Crystal record: CaCuOTe (P4/nmm)

CaCuOTe was built from CaNiOTe (P4/nmm) by replacing Ni by Cu.

r2SCAN: meta-GGA DFT (VASP), gave the structure
PBEsol: plane-wave DFT (VASP), relaxed for itself
PET-OMat-S: machine-learned potential, relaxed for itself

Computing times, on virtual CPUs of a shared Intel Xeon server
Method | k-points | One run
r2SCAN (VASP) | 10×10×3 | not given
r2SCAN (GPAW) | 10×10×3 | 6.9 min on 8 CPUs
PBEsol (VASP) | 10×10×3 | not given
MS-PBEl (VASP) | 10×10×3 | not given
PET-OMat-S | n/a | under 1 s on 1 CPU
One run is the wall time to compute the 8-atom cell from scratch, at fixed geometry with those k-points, plus any analysis of its bands, orbitals and charges, which differs between methods.

A machine-learned potential finds that this structure, once disturbed, distorts and gains at least 108 meV per atom. The density of states is a broadened average over interpolated bands, and can be 20% or more from the value at the Fermi level itself.

The crystal is tetragonal (P4/nmm). Its primitive cell in JSON:
{"lattice_angstrom": [[3.9432, 0.0, 0.0], [0.0, 3.9432, 0.0], [0.0, 0.0, 11.8228]], "species": ["O", "O", "Ca", "Ca", "Cu", "Cu", "Te", "Te"], "fractional": [[0.0, 0.0, 0.0], [0.5, 0.5, 0.0], [0.5, 0.0, 0.0827], [0.0, 0.5, 0.9173], [0.5, 0.0, 0.5882], [0.0, 0.5, 0.4118], [0.5, 0.0, 0.3666], [0.0, 0.5, 0.6334]]}

At 0 K, PET-OMat-S finds a vibration that is very soft or unstable.

Property | r2SCAN | PBEsol | PET-OMat-S
Formation energy (eV/atom) | −1.263 | −1.173 | n/a
Volume per atom (Å³) | 22.98 | 22.18 | 23.16
Density of states at E_F (states/eV per atom) | 0.78 | 0.73 | n/a

It has no band gap in r2SCAN, and the states at the Fermi level are mainly O p, Cu d and Te p. The hybrid HSE06 in the program VASP has no result, as it failed a test of convergence.